Relaxed structures: Zn3SSeTe

One point defect at a time was put into Zn3SSeTe: S vacancy; Se vacancy. The perfect cell has 30 atoms. Its lattice was held, and the atoms relaxed.

Zn3SSeTe (Imm2), relaxed in PBEsol:
{"group": "Imm2", "cell": {"a": 4.032, "b": 4.033, "c": 16.963}, "sites": [["S", "2b", 0, 0.5, 0.088], ["Se", "2b", 0, 0.5, 0.7427], ["Te", "2b", 0, 0.5, 0.4194], ["Zn", "2a", 0, 0, 0.0146], ["Zn", "2a", 0, 0, 0.3245], ["Zn", "2a", 0, 0, 0.6609]]}

A neutral S vacancy in Zn3SSeTe (Imm2), 30-atom cell, relaxed in PBEsol:
29
Lattice="-4.0335 -8.0645 0 8.067 -4.0323 0 -2.0167 6.0484 8.4817" pbc="T T T"
Zn -0.065 -8.178 0.147
Zn 4.116 -4.163 0.21
Zn 0.048 0.003 0.172
Zn 0.016 -4.039 0.313
Zn 2.796 -8.365 0.42
S 6.116 -4.056 1.443
S -1.984 -4.015 1.426
S -1.969 -8.037 1.474
S 2.086 -3.947 1.481
Zn 6.106 -1.865 2.404
Zn -1.964 -5.948 2.661
Zn -1.914 -2.066 2.654
Zn 2.068 -1.942 2.755
Zn 2.04 -5.561 3.078
Se 4.164 -1.98 4.026
Se -0.004 2.033 3.993
Se 4.128 -6.024 4.13
Se 0.051 -2.007 4.132
Se -0.008 -6.13 4.165
Zn -4.042 -4.071 5.44
Zn 0.093 -4.058 5.504
Zn 4.122 -3.956 5.511
Zn 0.087 0.061 5.481
Zn 3.996 -0.123 5.618
Te -1.991 -4.156 7.052
Te 2.073 -3.951 7.147
Te -1.926 -0.01 7.148
Te -1.972 3.989 7.107
Te 1.942 -0.257 7.272

A neutral Se vacancy in Zn3SSeTe (Imm2), 30-atom cell, relaxed in PBEsol:
29
Lattice="-4.0335 -8.0645 0 8.067 -4.0323 0 -2.0167 6.0484 8.4817" pbc="T T T"
Zn -0.011 -8.054 0.225
Zn 4.007 -8.074 0.245
Zn 0.027 -4.023 0.245
Zn 4.045 -4.042 0.225
Zn 0 0 0.181
S -2.024 -8.079 1.509
S 1.992 -8.052 1.528
S -2.017 -4.032 1.525
S 2.042 -4.045 1.528
S 6.058 -4.018 1.509
Zn 1.736 -2.026 2.605
Zn 6.331 -2.007 2.605
Zn -1.968 -6.033 2.796
Zn -2.066 -2.031 2.796
Zn 2.017 -6.048 2.853
Se 0.001 -6.306 4.205
Se 4.032 -5.791 4.205
Se -0.033 -2.073 4.212
Se 0.033 2.073 4.212
Zn 4.04 -3.291 5.295
Zn 4.027 -0.742 5.295
Zn 0.04 -4.218 5.538
Zn -4.073 -3.846 5.538
Zn 0 0 5.613
Te -2.017 -4.032 7.108
Te 2.113 -4.011 7.066
Te -2.109 0.032 7.089
Te 2.109 -0.032 7.089
Te -2.113 4.011 7.066
